Relaxed structures: La2Ti2O7

A uniaxial stress strained La2Ti2O7 along [110]. Positive strain is tensile. The atoms and the rest of the lattice relaxed, so that the only stress is the imposed one.

La2Ti2O7 (Fd-3m), relaxed in r2SCAN (VASP):
{"group": "Fd-3m", "origin": 2, "cell": {"a": 10.43}, "sites": [["La", "16d", 0, 0, 0.5], ["O", "8b", 0.125, 0.125, 0.625], ["O", "48f", 0.0724, 0.375, 0.375], ["Ti", "16c", 0, 0, 0]]}

La2Ti2O7 (Fd-3m), relaxed in LDA (CP2K):
{"group": "Fd-3m", "origin": 2, "cell": {"a": 10.306}, "sites": [["La", "16c", 0, 0, 0], ["O", "8a", 0.125, 0.125, 0.125], ["O", "48f", 0.0725, 0.375, 0.875], ["Ti", "16d", 0, 0, 0.5]]}

La2Ti2O7 (Fd-3m), +0.5% uniaxial strain along [110], relaxed in r2SCAN (VASP):
{"group": "Imma", "cell": {"a": 7.366, "b": 7.412, "c": 10.412}, "sites": [["La", "4a", 0, 0, 0], ["La", "4d", 0.25, 0.25, 0.75], ["O", "4e", 0, 0.25, 0.1776], ["O", "4e", 0, 0.25, 0.5726], ["O", "4e", 0, 0.25, 0.8756], ["O", "16j", 0.1974, 0.0528, 0.375], ["Ti", "4b", 0, 0, 0.5], ["Ti", "4c", 0.25, 0.25, 0.25]]}

La2Ti2O7 (Fd-3m), +0.5% uniaxial strain along [110], relaxed in PBEsol (Quantum ESPRESSO):
{"group": "Imma", "cell": {"a": 7.314, "b": 7.359, "c": 10.338}, "sites": [["La", "4a", 0, 0, 0], ["La", "4d", 0.25, 0.25, 0.75], ["O", "4e", 0, 0.25, 0.177], ["O", "4e", 0, 0.25, 0.5731], ["O", "4e", 0, 0.25, 0.8756], ["O", "16j", 0.198, 0.0522, 0.3749], ["Ti", "4b", 0, 0, 0.5], ["Ti", "4c", 0.25, 0.25, 0.25]]}

La2Ti2O7 (Fd-3m), +0.5% uniaxial strain along [110], relaxed in LDA (CP2K):
{"group": "Imma", "cell": {"a": 7.28, "b": 7.324, "c": 10.288}, "sites": [["La", "4a", 0, 0, 0], ["La", "4d", 0.25, 0.25, 0.75], ["O", "4e", 0, 0.25, 0.1774], ["O", "4e", 0, 0.25, 0.5725], ["O", "4e", 0, 0.25, 0.8756], ["O", "16j", 0.1974, 0.0527, 0.3749], ["Ti", "4b", 0, 0, 0.5], ["Ti", "4c", 0.25, 0.25, 0.25]]}

La2Ti2O7 (Fd-3m), +1% uniaxial strain along [110], relaxed in r2SCAN (VASP):
{"group": "Imma", "cell": {"a": 7.358, "b": 7.449, "c": 10.395}, "sites": [["La", "4a", 0, 0, 0], ["La", "4d", 0.25, 0.25, 0.75], ["O", "4e", 0, 0.25, 0.1775], ["O", "4e", 0, 0.25, 0.5728], ["O", "4e", 0, 0.25, 0.8762], ["O", "16j", 0.1974, 0.053, 0.3749], ["Ti", "4b", 0, 0, 0.5], ["Ti", "4c", 0.25, 0.25, 0.25]]}

La2Ti2O7 (Fd-3m), +1% uniaxial strain along [110], relaxed in PBEsol (Quantum ESPRESSO):
{"group": "Imma", "cell": {"a": 7.306, "b": 7.396, "c": 10.32}, "sites": [["La", "4a", 0, 0, 0], ["La", "4d", 0.25, 0.25, 0.75], ["O", "4e", 0, 0.25, 0.1769], ["O", "4e", 0, 0.25, 0.5732], ["O", "4e", 0, 0.25, 0.8762], ["O", "16j", 0.1979, 0.0524, 0.3749], ["Ti", "4b", 0, 0, 0.5], ["Ti", "4c", 0.25, 0.25, 0.25]]}

La2Ti2O7 (Fd-3m), +1% uniaxial strain along [110], relaxed in LDA (CP2K):
{"group": "Imma", "cell": {"a": 7.272, "b": 7.361, "c": 10.27}, "sites": [["La", "4a", 0, 0, 0], ["La", "4d", 0.25, 0.25, 0.75], ["O", "4e", 0, 0.25, 0.1774], ["O", "4e", 0, 0.25, 0.5725], ["O", "4e", 0, 0.25, 0.8762], ["O", "16j", 0.1974, 0.0528, 0.3748], ["Ti", "4b", 0, 0, 0.5], ["Ti", "4c", 0.25, 0.25, 0.25]]}

La2Ti2O7 (Fd-3m), +1.5% uniaxial strain along [110], relaxed in r2SCAN (VASP):
{"group": "Imma", "cell": {"a": 7.35, "b": 7.486, "c": 10.378}, "sites": [["La", "4a", 0, 0, 0], ["La", "4d", 0.25, 0.25, 0.75], ["O", "4e", 0, 0.25, 0.1775], ["O", "4e", 0, 0.25, 0.573], ["O", "4e", 0, 0.25, 0.8767], ["O", "16j", 0.1974, 0.0532, 0.3749], ["Ti", "4b", 0, 0, 0.5], ["Ti", "4c", 0.25, 0.25, 0.25]]}

La2Ti2O7 (Fd-3m), +1.5% uniaxial strain along [110], relaxed in PBEsol (Quantum ESPRESSO):
{"group": "Imma", "cell": {"a": 7.298, "b": 7.432, "c": 10.303}, "sites": [["La", "4a", 0, 0, 0], ["La", "4d", 0.25, 0.25, 0.75], ["O", "4e", 0, 0.25, 0.1769], ["O", "4e", 0, 0.25, 0.5734], ["O", "4e", 0, 0.25, 0.8768], ["O", "16j", 0.1979, 0.0526, 0.3749], ["Ti", "4b", 0, 0, 0.5], ["Ti", "4c", 0.25, 0.25, 0.25]]}

La2Ti2O7 (Fd-3m), +1.5% uniaxial strain along [110], relaxed in LDA (CP2K):
{"group": "Imma", "cell": {"a": 7.264, "b": 7.397, "c": 10.252}, "sites": [["La", "4a", 0, 0, 0], ["La", "4d", 0.25, 0.25, 0.75], ["O", "4e", 0, 0.25, 0.1773], ["O", "4e", 0, 0.25, 0.5726], ["O", "4e", 0, 0.25, 0.8768], ["O", "16j", 0.1974, 0.053, 0.3748], ["Ti", "4b", 0, 0, 0.5], ["Ti", "4c", 0.25, 0.25, 0.25]]}

La2Ti2O7 (Fd-3m), +1.5% uniaxial strain along [110], other dimensions held, relaxed in r2SCAN (VASP):
{"group": "Imma", "cell": {"a": 7.375, "b": 7.486, "c": 10.43}, "sites": [["La", "4a", 0, 0, 0], ["La", "4d", 0.25, 0.25, 0.75], ["O", "4e", 0, 0.25, 0.1778], ["O", "4e", 0, 0.25, 0.5728], ["O", "4e", 0, 0.25, 0.8764], ["O", "16j", 0.1972, 0.0533, 0.375], ["Ti", "4b", 0, 0, 0.5], ["Ti", "4c", 0.25, 0.25, 0.25]]}

La2Ti2O7 (Fd-3m), +1.5% uniaxial strain along [110], other dimensions held, relaxed in PBEsol (Quantum ESPRESSO):
{"group": "Imma", "cell": {"a": 7.322, "b": 7.432, "c": 10.355}, "sites": [["La", "4a", 0, 0, 0], ["La", "4d", 0.25, 0.25, 0.75], ["O", "4e", 0, 0.25, 0.1772], ["O", "4e", 0, 0.25, 0.5732], ["O", "4e", 0, 0.25, 0.8764], ["O", "16j", 0.1978, 0.0527, 0.3749], ["Ti", "4b", 0, 0, 0.5], ["Ti", "4c", 0.25, 0.25, 0.25]]}

La2Ti2O7 (Fd-3m), +1.5% uniaxial strain along [110], other dimensions held, relaxed in LDA (CP2K):
{"group": "Imma", "cell": {"a": 7.288, "b": 7.397, "c": 10.306}, "sites": [["La", "4a", 0, 0, 0], ["La", "4d", 0.25, 0.25, 0.75], ["O", "4e", 0, 0.25, 0.1776], ["O", "4e", 0, 0.25, 0.5725], ["O", "4e", 0, 0.25, 0.8765], ["O", "16j", 0.1972, 0.0531, 0.3748], ["Ti", "4b", 0, 0, 0.5], ["Ti", "4c", 0.25, 0.25, 0.25]]}
